Relaxed structures: In7AsSb6

In In7AsSb6, one In atom in 21 (site 7 of 7) was replaced by Cd, Sn or Pb. All runs used one cell of 42 atoms, in which the atoms and the lattice relaxed.

In7AsSb6 (Cm), relaxed in r2SCAN:
{"group": "Cm", "cell": {"a": 7.957, "b": 4.594, "c": 26.375, "beta": 95.79}, "sites": [["As", "2a", 0.3216, 0, 0.9647], ["In", "2a", 0.0729, 0.5, 0.7187], ["In", "2a", 0.1429, 0, 0.4286], ["In", "2a", 0.2129, 0.5, 0.1386], ["In", "2a", 0.2879, 0, 0.8637], ["In", "2a", 0.3579, 0.5, 0.5737], ["In", "2a", 0.4279, 0, 0.2836], ["In", "2a", 0.4978, 0.5, 0.9933], ["Sb", "2a", 0.0339, 0, 0.1018], ["Sb", "2a", 0.1089, 0.5, 0.8266], ["Sb", "2a", 0.1788, 0, 0.5366], ["Sb", "2a", 0.2489, 0.5, 0.2467], ["Sb", "2a", 0.3939, 0.5, 0.6816], ["Sb", "2a", 0.4639, 0, 0.3917]]}

In7AsSb6 (Cm), relaxed in PBEsol:
{"group": "Cm", "cell": {"a": 7.911, "b": 4.568, "c": 26.241, "beta": 95.79}, "sites": [["As", "2a", 0.1784, 0.5, 0.0351], ["In", "2a", 0.0022, 0, 0.0068], ["In", "2a", 0.0721, 0.5, 0.7164], ["In", "2a", 0.1421, 0, 0.4263], ["In", "2a", 0.2121, 0.5, 0.1363], ["In", "2a", 0.2871, 0, 0.8614], ["In", "2a", 0.3571, 0.5, 0.5713], ["In", "2a", 0.4271, 0, 0.2812], ["Sb", "2a", 0.0361, 0.5, 0.6084], ["Sb", "2a", 0.1061, 0, 0.3184], ["Sb", "2a", 0.2511, 0, 0.7534], ["Sb", "2a", 0.3212, 0.5, 0.4634], ["Sb", "2a", 0.3911, 0, 0.1734], ["Sb", "2a", 0.4661, 0.5, 0.8983]]}

Cd substituting for In (site 7 of 7) in In7AsSb6 (Cm), 1 in 21, relaxed in r2SCAN:
42
Lattice="6.8787 3.9731 0.0009 0 7.9463 0.0017 0.0001 -2.6432 26.256" pbc="T T T"
In 0 -0.018 0.195
In 2.277 3.982 0.196
In 4.601 7.955 0.197
As 2.293 1.324 0.942
As 0 5.297 0.913
As 4.585 5.297 0.943
Cd 0 5.298 3.546
In 2.293 1.324 3.609
In 4.585 5.297 3.61
Sb 4.608 2.636 4.548
Sb 0 2.676 4.547
Sb 2.27 6.61 4.549
In 0 2.633 7.356
In 4.571 2.659 7.357
In 2.307 6.632 7.358
Sb 0 -0.011 8.357
Sb 2.282 3.981 8.358
Sb 4.597 7.954 8.359
In 0 0.001 11.183
In 2.292 3.976 11.184
In 4.588 7.95 11.185
Sb 2.294 1.327 12.164
Sb 0 5.301 12.17
Sb 4.586 5.3 12.165
In 2.294 1.327 14.996
In 0.001 5.302 15
In 4.586 5.3 14.997
Sb 0.001 2.652 15.972
Sb 4.586 2.652 15.977
Sb 2.294 6.626 15.977
In 0 2.653 18.807
In 4.586 2.653 18.814
In 2.293 6.626 18.814
Sb 0 0.007 19.783
Sb 2.292 3.977 19.784
Sb 4.588 7.95 19.785
In 0 0.012 22.625
In 2.287 3.975 22.626
In 4.591 7.948 22.627
Sb 2.3 1.326 23.59
Sb 0 5.311 23.59
Sb 4.579 5.299 23.59

Cd substituting for In (site 7 of 7) in In7AsSb6 (Cm), 1 in 21, relaxed in PBEsol:
42
Lattice="6.8395 3.951 0.0011 0 7.902 0.0021 0.0001 -2.6271 26.1026" pbc="T T T"
In -0.001 -0.017 0.2
In 2.265 3.959 0.2
In 4.573 7.91 0.201
As 2.279 1.317 0.939
As -0.001 5.268 0.917
As 4.559 5.268 0.94
Cd -0.001 5.268 3.527
In 2.279 1.317 3.595
In 4.559 5.268 3.596
Sb 4.591 2.617 4.515
Sb 0 2.672 4.514
Sb 2.248 6.568 4.516
In 0 2.617 7.309
In 4.544 2.645 7.31
In 2.296 6.596 7.311
Sb 0 -0.012 8.304
Sb 2.267 3.96 8.305
Sb 4.572 7.911 8.306
In 0 0.001 11.115
In 2.278 3.955 11.115
In 4.562 7.906 11.116
Sb 2.281 1.32 12.09
Sb 0 5.272 12.098
Sb 4.56 5.271 12.091
In 2.281 1.32 14.906
In 0.001 5.273 14.913
In 4.559 5.271 14.907
Sb 0.001 2.637 15.878
Sb 4.559 2.639 15.884
Sb 2.281 6.59 15.885
In 0 2.638 18.697
In 4.559 2.64 18.704
In 2.281 6.591 18.705
Sb 0 0.007 19.669
Sb 2.278 3.956 19.67
Sb 4.563 7.907 19.672
In 0 0.013 22.495
In 2.274 3.954 22.496
In 4.566 7.905 22.497
Sb 2.287 1.32 23.456
Sb 0 5.283 23.458
Sb 4.553 5.271 23.457

Sn substituting for In (site 7 of 7) in In7AsSb6 (Cm), 1 in 21, relaxed in r2SCAN:
42
Lattice="6.9114 3.9928 -0.0011 0 7.9855 -0.0021 0 -2.6689 26.252" pbc="T T T"
In 0 0.018 0.184
In 2.318 3.984 0.183
In 4.593 7.977 0.182
As 2.304 1.332 0.873
As 0 5.325 0.905
As 4.607 5.325 0.872
In 2.303 1.329 3.494
In 4.607 5.322 3.492
Sn 0 5.322 3.551
Sb 0 2.642 4.555
Sb 4.592 2.67 4.555
Sb 2.319 6.663 4.554
In 4.622 2.649 7.411
In 2.288 6.642 7.41
In 6.911 6.667 7.411
Sb -0.001 0.007 8.362
Sb 2.313 3.984 8.36
Sb 4.597 7.976 8.359
In 0 -0.003 11.213
In 2.305 3.987 11.211
In 4.605 7.98 11.21
Sb 2.303 1.327 12.17
Sb 0 5.32 12.163
Sb 4.607 5.32 12.169
In 2.303 1.326 15.016
In 0 5.317 15.01
In 4.609 5.318 15.014
Sb 0 2.657 15.974
Sb 4.608 2.657 15.97
Sb 2.304 6.65 15.969
In 0.001 2.658 18.819
In 4.609 2.657 18.813
In 2.304 6.65 18.812
Sb 0.001 -0.005 19.777
Sb 2.307 3.99 19.775
Sb 4.606 7.983 19.774
In 0.001 -0.011 22.618
In 2.31 3.991 22.617
In 4.603 7.984 22.616
Sb 2.297 1.331 23.581
Sb 0 5.312 23.58
Sb 4.615 5.324 23.58

Sn substituting for In (site 7 of 7) in In7AsSb6 (Cm), 1 in 21, relaxed in PBEsol:
42
Lattice="6.8714 3.9703 -0.0012 0 7.9406 -0.0024 0 -2.655 26.1074" pbc="T T T"
In 0 0.015 0.18
In 2.303 3.962 0.179
In 4.568 7.933 0.178
As 2.29 1.324 0.86
As 0 5.295 0.891
As 4.581 5.295 0.859
In 2.29 1.322 3.474
Sn 0 5.292 3.534
In 4.581 5.292 3.473
Sb 0 2.624 4.535
Sb 4.562 2.657 4.534
Sb 2.309 6.627 4.533
In 4.598 2.632 7.373
In 0 2.661 7.375
In 2.273 6.603 7.372
Sb 0 0.009 8.319
Sb 2.302 3.96 8.317
Sb 4.568 7.93 8.315
In 4.579 7.935 11.149
In 0 -0.002 11.152
In 2.292 3.965 11.15
Sb 2.29 1.32 12.106
Sb 0 5.29 12.097
Sb 4.581 5.291 12.104
In 2.29 1.318 14.933
In 0 5.286 14.927
In 4.582 5.288 14.932
Sb 0 2.642 15.888
Sb 4.582 2.641 15.883
Sb 2.29 6.612 15.882
In 0 2.642 18.715
In 4.582 2.641 18.708
In 2.29 6.612 18.706
Sb 0 -0.006 19.668
Sb 2.294 3.967 19.666
Sb 4.578 7.938 19.665
In 0 -0.013 22.491
In 2.297 3.967 22.49
In 4.575 7.938 22.489
Sb 2.283 1.323 23.45
Sb 0 5.28 23.448
Sb 4.589 5.293 23.449

Pb substituting for In (site 7 of 7) in In7AsSb6 (Cm), 1 in 21, relaxed in r2SCAN:
42
Lattice="6.913 3.9931 -0.001 -0.0001 7.9863 -0.0022 0.0001 -2.6692 26.3247" pbc="T T T"
In 0 0.015 0.142
In 2.315 3.988 0.14
In 4.597 7.981 0.139
As 0 5.326 0.809
As 2.304 1.333 0.887
As 4.608 5.326 0.886
In 2.304 1.329 3.528
In 4.607 5.322 3.527
Pb -0.001 5.322 3.594
Sb -0.001 2.544 4.615
Sb 4.508 2.719 4.616
Sb 2.404 6.712 4.614
In -0.001 2.647 7.453
In 4.601 2.661 7.453
In 2.311 6.654 7.452
Sb -0.001 -0.013 8.413
Sb 2.297 3.992 8.41
Sb 4.615 7.985 8.409
In 0 -0.009 11.258
In 2.299 3.991 11.256
In 4.614 7.985 11.255
Sb 2.305 1.327 12.211
Sb 0 5.321 12.225
Sb 4.608 5.32 12.21
In 2.305 1.325 15.052
In 0 5.319 15.063
In 4.609 5.318 15.051
Sb 0.001 2.654 16.014
Sb 4.607 2.658 16.017
Sb 2.307 6.651 16.015
In 0.001 2.657 18.853
In 4.609 2.659 18.856
In 2.306 6.652 18.855
Sb 0.001 -0.003 19.817
Sb 2.304 3.99 19.815
Sb 4.611 7.983 19.814
In 0 -0.002 22.655
In 2.303 3.988 22.654
In 4.611 7.981 22.653
Sb 2.307 1.326 23.615
Sb 0 5.324 23.614
Sb 4.607 5.319 23.614

Pb substituting for In (site 7 of 7) in In7AsSb6 (Cm), 1 in 21, relaxed in PBEsol:
42
Lattice="6.8736 3.9716 -0.0015 0 7.9432 -0.0031 0 -2.6578 26.1748" pbc="T T T"
In 0 0.014 0.145
In 2.302 3.965 0.143
In 4.571 7.937 0.142
As 0 5.297 0.807
As 2.291 1.325 0.868
As 4.582 5.297 0.867
In 2.291 1.321 3.497
In 4.582 5.293 3.495
Pb 0 5.294 3.57
Sb 0 2.538 4.586
Sb 4.488 2.702 4.587
Sb 2.385 6.673 4.586
In 0 2.637 7.412
In 4.58 2.643 7.411
In 2.293 6.614 7.409
Sb 0 -0.01 8.366
Sb 2.288 3.968 8.362
Sb 4.585 7.939 8.36
In 0 -0.009 11.195
In 2.286 3.969 11.191
In 4.587 7.94 11.19
Sb 2.292 1.32 12.142
Sb 4.582 5.291 12.141
Sb 0 5.292 12.155
In 2.292 1.316 14.967
In 0 5.287 14.978
In 4.582 5.287 14.966
Sb 0 2.637 15.925
Sb 4.58 2.642 15.926
Sb 2.294 6.614 15.924
In 0 2.64 18.748
In 4.582 2.642 18.749
In 2.292 6.614 18.748
Sb 0 -0.005 19.706
Sb 2.291 3.967 19.703
Sb 4.583 7.939 19.702
In 0 -0.007 22.528
In 2.291 3.964 22.526
In 4.583 7.936 22.524
Sb 2.292 1.317 23.483
Sb 0 5.29 23.482
Sb 4.582 5.289 23.482
